Relaxed structures: Ca4FeO5

Films of Ca4FeO5 were cut with (001) or (110) faces. Each has the bulk's composition, and bare surfaces. Indices refer to the conventional cell of the ordered crystal (I4/m). On the cubic axes of the simpler crystal in which Ca and Fe aren't told apart, (001) is of the type {100} and (110) is of the type {210}. The in-plane lattice was held at the bulk's, and all atoms relaxed.

The (001) surface of Ca4FeO5 (I4/m), 9.4 Å film, spin-polarized, relaxed in r2SCAN:
40
Lattice="7.3918 0 0 0 7.3918 0 0 0 20.0371" pbc="T T F"
O 5.288 0.686 6.546
Ca 2.916 1.49 6.477
O 0.686 2.104 6.546
Ca 5.902 2.916 6.477
O 3.696 3.696 6.48
Ca 1.49 4.475 6.477
O 6.706 5.288 6.546
Ca 4.475 5.902 6.477
O 2.104 6.706 6.546
Fe 0 0 6.77
O 2.996 1.562 8.813
O 5.83 2.996 8.813
O 1.562 4.396 8.813
O 4.396 5.83 8.813
O 0 0 8.917
Ca 5.19 0.746 8.85
Ca 0.746 2.202 8.85
Fe 3.696 3.696 8.894
Ca 6.645 5.19 8.85
Ca 2.202 6.645 8.85
Fe 0 0 11.143
O 3.696 3.696 11.121
O 5.258 0.7 11.224
Ca 2.949 1.494 11.187
O 0.7 2.134 11.224
Ca 5.898 2.949 11.187
Ca 1.494 4.442 11.187
O 6.692 5.258 11.224
Ca 4.442 5.898 11.187
O 2.134 6.692 11.224
Fe 3.696 3.696 13.267
O 3.01 1.592 13.491
O 5.8 3.01 13.491
O 1.592 4.382 13.491
O 4.382 5.8 13.491
O 0 0 13.557
Ca 5.186 0.779 13.56
Ca 0.779 2.206 13.56
Ca 6.612 5.186 13.56
Ca 2.206 6.612 13.56

The (001) surface of Ca4FeO5 (I4/m), 9.4 Å film, spin-polarized, relaxed in PBEsol:
40
Lattice="7.3447 0 0 0 7.3447 0 0 0 20.0371" pbc="T T F"
Ca 2.891 1.476 6.51
Ca 5.868 2.891 6.51
O 3.672 3.672 6.544
Ca 1.476 4.454 6.51
Ca 4.454 5.868 6.51
O 5.259 0.682 6.57
O 0.682 2.086 6.57
O 6.663 5.259 6.57
O 2.086 6.663 6.57
Fe 0 0 6.82
O 2.972 1.542 8.817
O 5.803 2.972 8.817
O 1.542 4.373 8.817
O 4.373 5.803 8.817
O 0 0 8.94
Ca 5.157 0.745 8.863
Ca 0.745 2.188 8.863
Fe 3.672 3.672 8.886
Ca 6.6 5.157 8.863
Ca 2.188 6.6 8.863
O 3.672 3.672 11.097
Fe 0 0 11.151
O 5.215 0.7 11.22
Ca 2.928 1.484 11.174
O 0.7 2.13 11.22
Ca 5.861 2.928 11.174
Ca 1.484 4.417 11.174
O 6.644 5.215 11.22
Ca 4.417 5.861 11.174
O 2.13 6.644 11.22
Fe 3.672 3.672 13.217
O 0 0 13.493
Ca 5.149 0.782 13.527
O 2.99 1.586 13.467
Ca 0.782 2.196 13.527
O 5.758 2.99 13.467
O 1.586 4.355 13.467
Ca 6.563 5.149 13.527
O 4.355 5.758 13.467
Ca 2.196 6.563 13.527

The (110) surface of Ca4FeO5 (I4/m), 10.4 Å film, spin-polarized, relaxed in r2SCAN:
20
Lattice="4.7229 0 0 -2.3615 5.2268 0 0 0 22.294" pbc="T T F"
Ca 2.368 1.029 6.558
O 0.006 0.887 6.745
O 2.368 3 7.525
Ca 0.006 3.017 7.596
Fe 2.368 5.061 8.418
O 0.006 5.151 8.471
Ca 2.368 2.001 9.595
O 0.006 2.082 9.64
O 2.368 4.236 10.426
Ca 0.006 4.195 10.604
Ca 0.006 1.031 11.69
O 2.368 0.991 11.868
O 0.006 3.145 12.654
Ca 2.368 3.226 12.699
O 0.006 0.076 13.823
Fe 2.368 0.166 13.876
Ca 0.006 2.21 14.698
O 2.368 2.227 14.769
O 0.006 4.34 15.549
Ca 2.368 4.198 15.736

The (110) surface of Ca4FeO5 (I4/m), 10.4 Å film, spin-polarized, relaxed in PBEsol:
20
Lattice="4.6914 0 0 -2.3457 5.1935 0 0 0 22.294" pbc="T T F"
Ca 2.352 1.004 6.582
O 0.006 0.85 6.802
O 2.352 2.965 7.547
Ca 0.006 2.987 7.618
Fe 2.352 4.993 8.429
O 0.006 5.109 8.488
Ca 2.352 1.98 9.604
O 0.006 2.081 9.657
O 2.352 4.211 10.418
Ca 0.006 4.168 10.608
Ca 0.006 1.026 11.686
O 2.352 0.982 11.876
O 0.006 3.113 12.637
Ca 2.352 3.213 12.69
O 0.006 0.085 13.806
Fe 2.352 0.2 13.865
Ca 0.006 2.207 14.676
O 2.352 2.229 14.747
O 0.006 4.344 15.492
Ca 2.352 4.19 15.712
